Computed properties of Ti4CrMoNi2 (P4/mmm)

This crystal was modelled from Ti2CrCo (P4/mmm) by making a 1 + 1 superlattice of Cr and Mo (110) planes, then replacing Co by Ni.

Method
r2SCAN: meta-GGA DFT (our DFT code), gave the structure
PBEsol: plane-wave DFT (our DFT code), relaxed for itself
PET-OMat-S: machine-learned potential, relaxed for itself
AM05: plane-wave DFT (VASP), at the r2SCAN geometry

Computing times, on virtual CPUs of a shared AMD EPYC server
Method | k-points | One run
r2SCAN (our DFT code) | 9×9×6 | 56 s on 1 CPU
PBEsol (our DFT code) | 9×9×6 | 35 s on 1 CPU
AM05 (VASP) | 9×9×6 | not given
LAK (VASP) | 9×9×6 | not given
MS-B86bl (VASP) | 9×9×6 | not given
PET-OMat-S | n/a | under 1 s on 1 CPU
One run is the wall time to compute the 8-atom cell from scratch, at fixed geometry with those k-points, plus any analysis of its bands, orbitals and charges, which differs between methods.

The properties listed below are for a state with no moment on Cr or Ni. The density of states is a broadened average over interpolated bands, and can be 20% or more from the value at the Fermi level itself. A review of the runs doubts the formation energy and density of states from r2SCAN (our DFT code), LAK (VASP) and MS-B86bl (VASP), as a missing or small moment may come from starting with too little spin, or none.

Structure
The crystal is tetragonal (P4/mmm). Its primitive cell in POSCAR format:
Ti4CrMoNi2
1.0
0 4.3335 0
0 0 4.3335
5.9902 0 0
Ti Mo Cr Ni
4 1 1 2
Direct
0 0 0.7519
0.5 0.5 0.7519
0 0 0.2481
0.5 0.5 0.2481
0.5 0 0
0 0.5 0
0.5 0 0.5
0 0.5 0.5

Properties
Formation energy (eV/atom): r2SCAN gives −0.200, PBEsol gives −0.253, PET-OMat-S gives −0.248
Volume per atom (Å³): r2SCAN gives 14.06, PBEsol gives 13.74, PET-OMat-S gives 14.28
Bulk modulus (GPa): r2SCAN gives 172, PBEsol gives 177, PET-OMat-S gives 151
Density of states at E_F (states/eV per atom): r2SCAN gives 0.88, PBEsol gives 0.93, AM05 gives 0.96
Shear modulus (GPa): r2SCAN gives 57, PBEsol gives 60, PET-OMat-S gives 46
Debye temperature from elasticity (K): r2SCAN gives 403, PBEsol gives 413, PET-OMat-S gives 362
Highest phonon at Γ (cm⁻¹): PBEsol gives 316, PET-OMat-S gives 279

It has no band gap in r2SCAN, and the states at the Fermi level are mainly Ti d and Cr d.

Stability
At 0 K, PBEsol finds no imaginary vibration at the zone centre.